Relaxed structures: SnGe3Si8

One point defect at a time was put into SnGe3Si8: Ge-on-Si antisite (site 3 of 8); Ge vacancy (site 3 of 3); Li interstitial. The perfect cell has 36 atoms. Its lattice was held, and the atoms relaxed.

A neutral Ge-on-Si antisite (site 3 of 8) in SnGe3Si8 (P3m1), 36-atom cell, relaxed in PBE (GPAW):
{"group": "P31m", "cell": {"a": 6.904, "c": 19.528}, "sites": [["Ge", "1a", 0, 0, 0.4616], ["Ge", "1a", 0, 0, 0.5885], ["Ge", "2b", "1/3", "2/3", 0.5863], ["Ge", "3c", 0, 0.6661, 0.752], ["Ge", "3c", 0, 0.6669, 0.1139], ["Si", "1a", 0, 0, 0.073], ["Si", "1a", 0, 0, 0.9521], ["Si", "2b", "1/3", "2/3", 0.0732], ["Si", "2b", "1/3", "2/3", 0.4615], ["Si", "2b", "1/3", "2/3", 0.9521], ["Si", "3c", 0, 0.333, 0.7931], ["Si", "3c", 0, 0.3332, 0.914], ["Si", "3c", 0, 0.3341, 0.3024], ["Si", "3c", 0, 0.3392, 0.4227], ["Si", "3c", 0, 0.6659, 0.6279], ["Sn", "3c", 0, 0.6671, 0.2501]]}

A neutral Ge vacancy (site 3 of 3) in SnGe3Si8 (P3m1), 36-atom cell, relaxed in PBE (GPAW):
35
Lattice="5.979 3.452 0 -5.979 3.452 0 0 0 19.5276" pbc="T T T"
Si -0.013 4.472 1.343
Si -4.008 4.519 1.36
Si 3.981 4.519 1.36
Ge -2.014 3.368 2.189
Ge 1.987 3.368 2.189
Ge -0.013 6.802 2.172
Sn -0.013 0.029 4.892
Sn -2.014 3.479 4.888
Sn 1.987 3.479 4.888
Si -4.002 2.321 5.987
Si -0.013 2.343 5.984
Si 3.975 2.321 5.987
Si -4.002 2.419 8.369
Si 3.976 2.419 8.369
Si -0.013 2.459 8.37
Si -1.983 1.274 9.101
Si 1.957 1.274 9.101
Si -0.013 4.782 9.208
Ge -1.952 1.363 11.549
Ge 1.925 1.363 11.549
Ge -0.013 4.923 11.732
Si -2.041 3.668 12.306
Si 2.014 3.668 12.306
Si -0.013 0.395 12.746
Ge -2.071 3.357 14.7
Ge 2.044 3.357 14.7
Si -0.013 1.903 15.044
Si -1.775 5.692 15.421
Si 1.748 5.692 15.421
Si -0.013 2.033 17.567
Si -1.989 5.582 17.776
Si 1.962 5.582 17.776
Si -4.014 4.434 18.495
Si -0.013 4.374 18.464
Si 3.987 4.434 18.495

A neutral Li interstitial in SnGe3Si8 (P3m1), 36-atom cell, spin-polarized, relaxed in PBE (GPAW):
{"group": "P31m", "cell": {"a": 6.904, "c": 19.528}, "sites": [["Ge", "3c", 0, 0.3338, 0.752], ["Ge", "3c", 0, 0.3448, 0.1123], ["Ge", "3c", 0, 0.6672, 0.5874], ["Li", "1a", 0, 0, 0.167], ["Si", "1a", 0, 0, 0.3037], ["Si", "1a", 0, 0, 0.4245], ["Si", "1a", 0, 0, 0.7921], ["Si", "1a", 0, 0, 0.9129], ["Si", "2b", "1/3", "2/3", 0.3057], ["Si", "2b", "1/3", "2/3", 0.4256], ["Si", "2b", "1/3", "2/3", 0.7929], ["Si", "2b", "1/3", "2/3", 0.9139], ["Si", "3c", 0, 0.3338, 0.6281], ["Si", "3c", 0, 0.6669, 0.4628], ["Si", "3c", 0, 0.668, 0.9504], ["Si", "3c", 0, 0.6768, 0.071], ["Sn", "3c", 0, 0.3395, 0.2514]]}
